Relaxed structures: W4Mo3

Films of W4Mo3 with (110) faces were cut to different thicknesses. Each has the bulk's composition, and bare surfaces. The in-plane lattice was held at the bulk's, and all atoms relaxed.

W4Mo3 (I4/mmm), relaxed in PBEsol:
{"group": "I4/mmm", "cell": {"a": 3.143, "c": 22.0}, "sites": [["Mo", "2a", 0, 0, 0], ["Mo", "4e", 0, 0, 0.1428], ["W", "4e", 0, 0, 0.286], ["W", "4e", 0, 0, 0.4287]]}

The (110) surface of W4Mo3 (I4/mmm), 4.4 Å film, relaxed in r2SCAN:
14
Lattice="4.4696 0 0 -2.2348 11.059 0 0 0 15.2219" pbc="T T F"
Mo 2.235 0 6.561
W 0 1.578 6.632
Mo 2.235 3.172 6.565
W 0 4.732 6.6
W 2.235 6.327 6.6
Mo 0 7.887 6.565
W 2.235 9.481 6.632
W 2.235 1.578 8.59
W 2.235 4.732 8.622
W 0 6.327 8.622
W 0 9.481 8.59
Mo 0 0 8.661
Mo 0 3.172 8.657
Mo 2.235 7.887 8.657

The (110) surface of W4Mo3 (I4/mmm), 4.4 Å film, relaxed in PBEsol:
14
Lattice="4.4454 0 0 -2.2227 11.0001 0 0 0 15.2219" pbc="T T F"
Mo 2.223 0 6.568
W 0 1.567 6.635
Mo 2.223 3.158 6.573
W 0 4.703 6.603
W 2.223 6.297 6.603
Mo 0 7.842 6.573
W 2.223 9.433 6.635
W 2.223 1.567 8.587
Mo 0 3.158 8.649
W 2.223 4.703 8.619
W 0 6.297 8.619
Mo 2.223 7.842 8.649
W 0 9.433 8.587
Mo 0 0 8.653

The (110) surface of W4Mo3 (I4/mmm), 6.7 Å film, relaxed in r2SCAN:
21
Lattice="4.4696 0 0 -2.2348 11.059 0 0 0 17.4439" pbc="T T F"
Mo 2.235 3.165 6.538
Mo 0 7.894 6.538
Mo 2.235 0 6.552
W 0 1.576 6.586
W 0 4.743 6.573
W 2.235 6.316 6.573
W 2.235 9.483 6.586
Mo 0 0 8.722
W 2.235 1.58 8.722
Mo 0 3.158 8.722
W 2.235 4.736 8.722
W 0 6.323 8.722
Mo 2.235 7.901 8.722
W 0 9.479 8.722
Mo 2.235 0 10.891
W 0 1.576 10.858
Mo 2.235 3.165 10.905
W 0 4.743 10.871
W 2.235 6.316 10.871
Mo 0 7.894 10.905
W 2.235 9.483 10.858

The (110) surface of W4Mo3 (I4/mmm), 6.7 Å film, relaxed in PBEsol:
21
Lattice="4.4454 0 0 -2.2227 11.0001 0 0 0 17.4439" pbc="T T F"
Mo 2.223 0 6.566
W 0 1.568 6.597
Mo 2.223 3.149 6.553
W 0 4.716 6.581
W 2.223 6.284 6.581
Mo 0 7.851 6.553
W 2.223 9.432 6.597
Mo 0 0 8.722
W 2.223 1.57 8.722
Mo 0 3.142 8.722
W 2.223 4.708 8.722
W 0 6.292 8.722
Mo 2.223 7.858 8.722
W 0 9.43 8.722
W 0 1.568 10.847
W 2.223 9.432 10.847
Mo 2.223 0 10.878
Mo 2.223 3.149 10.891
W 0 4.716 10.863
W 2.223 6.284 10.863
Mo 0 7.851 10.891

The (110) surface of W4Mo3 (I4/mmm), 8.9 Å film, relaxed in r2SCAN:
28
Lattice="4.4696 0 0 -2.2348 11.059 0 0 0 19.6658" pbc="T T F"
Mo 2.235 0 6.535
Mo 2.235 3.173 6.528
Mo 0 7.886 6.528
W 0 1.575 6.58
W 0 4.737 6.564
W 2.235 6.322 6.564
W 2.235 9.484 6.58
Mo 0 0 8.715
W 2.235 1.577 8.701
Mo 0 3.16 8.711
W 2.235 4.733 8.707
W 0 6.326 8.707
Mo 2.235 7.899 8.711
W 0 9.482 8.701
Mo 2.235 0 10.951
W 0 1.577 10.965
Mo 2.235 3.16 10.955
W 0 4.733 10.958
W 2.235 6.326 10.958
Mo 0 7.899 10.955
W 2.235 9.482 10.965
Mo 0 0 13.131
W 2.235 1.575 13.086
Mo 0 3.173 13.138
W 2.235 4.737 13.101
W 0 6.322 13.101
Mo 2.235 7.886 13.138
W 0 9.484 13.086

The (110) surface of W4Mo3 (I4/mmm), 8.9 Å film, relaxed in PBEsol:
28
Lattice="4.4454 0 0 -2.2227 11.0001 0 0 0 19.6658" pbc="T T F"
Mo 2.223 3.157 6.55
Mo 0 7.844 6.55
Mo 2.223 0 6.556
W 0 1.566 6.597
W 0 4.709 6.579
W 2.223 6.291 6.579
W 2.223 9.434 6.597
Mo 0 0 8.723
W 2.223 1.568 8.711
Mo 0 3.143 8.72
W 2.223 4.707 8.716
W 0 6.293 8.716
Mo 2.223 7.857 8.72
W 0 9.432 8.711
Mo 2.223 0 10.943
Mo 2.223 3.143 10.946
W 0 4.707 10.95
W 2.223 6.293 10.95
Mo 0 7.857 10.946
W 0 1.568 10.955
W 2.223 9.432 10.955
Mo 0 0 13.11
W 2.223 1.566 13.069
Mo 0 3.157 13.116
W 2.223 4.709 13.087
W 0 6.291 13.087
Mo 2.223 7.844 13.116
W 0 9.434 13.069

The (110) surface of W4Mo3 (I4/mmm), 11.1 Å film, relaxed in r2SCAN:
35
Lattice="4.4696 0 0 -2.2348 11.059 0 0 0 21.8877" pbc="T T F"
Mo 2.235 0 6.545
Mo 2.235 3.17 6.536
Mo 0 7.889 6.536
W 0 1.578 6.584
W 0 4.74 6.57
W 2.235 6.319 6.57
W 2.235 9.482 6.584
Mo 0 0 8.705
W 2.235 1.577 8.694
Mo 0 3.159 8.701
W 2.235 4.734 8.701
W 0 6.325 8.701
Mo 2.235 7.9 8.701
W 0 9.482 8.694
Mo 2.235 0 10.944
W 0 1.578 10.944
Mo 2.235 3.155 10.944
W 0 4.738 10.944
W 2.235 6.321 10.944
Mo 0 7.904 10.944
W 2.235 9.481 10.944
Mo 0 0 13.182
W 2.235 1.577 13.194
Mo 0 3.159 13.187
W 2.235 4.734 13.186
W 0 6.325 13.186
Mo 2.235 7.9 13.187
W 0 9.482 13.194
Mo 2.235 0 15.343
W 0 1.578 15.304
W 0 4.74 15.318
W 2.235 6.319 15.318
W 2.235 9.482 15.304
Mo 2.235 3.17 15.352
Mo 0 7.889 15.352

The (110) surface of W4Mo3 (I4/mmm), 11.1 Å film, relaxed in PBEsol:
35
Lattice="4.4454 0 0 -2.2227 11.0001 0 0 0 21.8877" pbc="T T F"
Mo 2.223 0 6.571
W 0 1.568 6.605
Mo 2.223 3.154 6.563
W 0 4.712 6.589
W 2.223 6.288 6.589
Mo 0 7.846 6.563
W 2.223 9.432 6.605
Mo 0 0 8.72
W 2.223 1.568 8.708
Mo 0 3.142 8.715
W 2.223 4.707 8.715
W 0 6.293 8.715
Mo 2.223 7.858 8.715
W 0 9.432 8.708
Mo 2.223 0 10.944
W 0 1.569 10.944
Mo 2.223 3.138 10.944
W 0 4.711 10.944
W 2.223 6.289 10.944
Mo 0 7.862 10.944
W 2.223 9.431 10.944
Mo 0 0 13.168
W 2.223 1.568 13.18
Mo 0 3.142 13.172
W 2.223 4.707 13.173
W 0 6.293 13.173
Mo 2.223 7.858 13.172
W 0 9.432 13.18
Mo 2.223 0 15.317
W 0 1.568 15.283
Mo 2.223 3.154 15.325
W 0 4.712 15.298
W 2.223 6.288 15.298
Mo 0 7.846 15.325
W 2.223 9.432 15.283
